Crystal record: LaScIn2O6 (P-3m1)

LaScIn2O6 was built from YBiIn2O6 (P-3m1; itself made from YScO3 by substitution) by replacing Y by La, then replacing Bi by Sc.

Method
Structure relaxed by PBEsol in the program VASP. Also run on that structure: SCAN (VASP). Relaxed separately: the machine-learned potential MACE-MPA-0+D3(BJ).

Computing times, on virtual CPUs of a shared server
Method | k-points | One run
PBEsol (VASP) | 7×7×2 | 2 min on 1 CPU
SCAN (VASP) | 7×7×2 | 6.1 min on 1 CPU
MACE-MPA-0+D3(BJ) | n/a | under 1 s on 1 CPU
One run is the wall time to compute the 10-atom cell from scratch, at fixed geometry with those k-points, plus any analysis of its bands, orbitals and charges, which differs between methods.

A machine-learned potential finds that this structure, once disturbed, distorts and gains at least 28 meV per atom.

Properties
Band gap (eV): PBEsol gives 1.85, SCAN gives 2.30
Formation energy (eV/atom): PBEsol gives −2.511, MACE-MPA-0+D3(BJ) gives −2.645
Volume per atom (Å³): PBEsol gives 14.15, MACE-MPA-0+D3(BJ) gives 14.45
Bulk modulus (GPa): MACE-MPA-0+D3(BJ) gives 145
Harmonic-mean electron mass (m_e): PBEsol gives 0.353

In PBEsol the gap is indirect; the valence edge is mainly O p; the conduction edge is mainly In s, O p and O s.

Stability
At 0 K, MACE-MPA-0+D3(BJ) finds it unstable, with imaginary vibration at the zone centre (down to 105i cm⁻¹).

Structure
The crystal is trigonal (P-3m1). Its primitive cell in POSCAR format:
LaScIn2O6
1.0
-1.8293 3.1685 0
-1.8293 -3.1685 0
0 0 12.2097
O La In Sc
6 1 2 1
Direct
0.6667 0.3333 0.5899
0.6667 0.3333 0.9347
0 0 0.7677
0 0 0.2323
0.3333 0.6667 0.4101
0.3333 0.6667 0.0653
0 0 0.5
0.6667 0.3333 0.7636
0.3333 0.6667 0.2364
0 0 0

La has 6 O at 2.38 Å; Sc has 8 O at 2.26 to 2.84 Å; In has 5 O at 2.09 to 2.12 Å.